Crystal record: Mg4RuRhIrAu (P2/m)

Mg4RuRhIrAu was derived from Mg4Rh2PtAu (R-3m) by replacing Pt by Ir, then replacing 50% of the Rh by Ru in an ordered pattern.

Method
Structure relaxed by r2SCAN in the program VASP. Also run on that structure: the hybrid HSE06 (VASP). Relaxed separately: PBEsol (VASP).

Computing times, on virtual CPUs of a shared Intel Xeon server
Method | k-points | One run
r2SCAN (VASP) | 7×4×4 | not given
r2SCAN (GPAW) | 7×4×4 | 7.4 min on 8 CPUs
PBEsol (VASP) | 7×4×4 | not given
mBEEF (VASP) | 7×4×4 | not given
SCAN (VASP) | 7×4×4 | not given
HSE06 (VASP) | 8×4×4 | not given
One run is the wall time to compute the 16-atom cell from scratch, at fixed geometry with those k-points, plus any analysis of its bands, orbitals and charges, which differs between methods. HSE06 (VASP) takes its exact exchange from every second k-point along each axis.

HSE06 tends to make a metal's bands too wide and its moments too large, so a GGA is often nearer to measurement. The density of states is a broadened average over interpolated bands, and can be 20% or more from the value at the Fermi level itself.

Structure
The crystal is monoclinic (P2/m). Its primitive cell in extended XYZ format, in Å:
16
Lattice="2.2065 -3.8218 0 2.2249 1.2845 7.211 -6.6322 -3.8291 -0.0173" pbc="T T T"
Mg 0.009 0.005 2.638
Mg -2.216 -3.827 2.625
Mg -4.417 -2.55 4.555
Mg 0.015 -2.539 4.569
Mg -4.431 -5.106 0.813
Mg -2.204 -1.273 0.833
Mg 2.23 -1.26 6.381
Mg -2.203 -1.272 6.36
Rh 0.013 0.007 5.386
Rh -4.42 -2.552 1.808
Ru -2.198 -3.817 5.344
Ru -0.003 -2.549 1.849
Ir 0 0 0
Ir -2.213 -3.825 -0.009
Au 2.216 -1.269 3.606
Au -2.204 -1.272 3.597

Properties
Property | r2SCAN | HSE06 | PBEsol
Formation energy (eV/atom) | −0.335 | n/a | −0.243
Volume per atom (Å³) | 15.22 | n/a | 15.13
Density of states within 0.4 eV of E_F (states/eV per atom) | 0.65 | 0.36 | 0.76

It has no band gap in r2SCAN, and the states at the Fermi level are mainly Ru d and Ir d. It has none in HSE06 either.

Stability
At 0 K, the machine-learned potential PET-OMAD-S finds no imaginary vibration in a supercell of 32 atoms. Its r2SCAN energy of mixing from Mg4Rh2IrAu and Mg4Ru2IrAu in the R-3m structure is +3 meV/atom.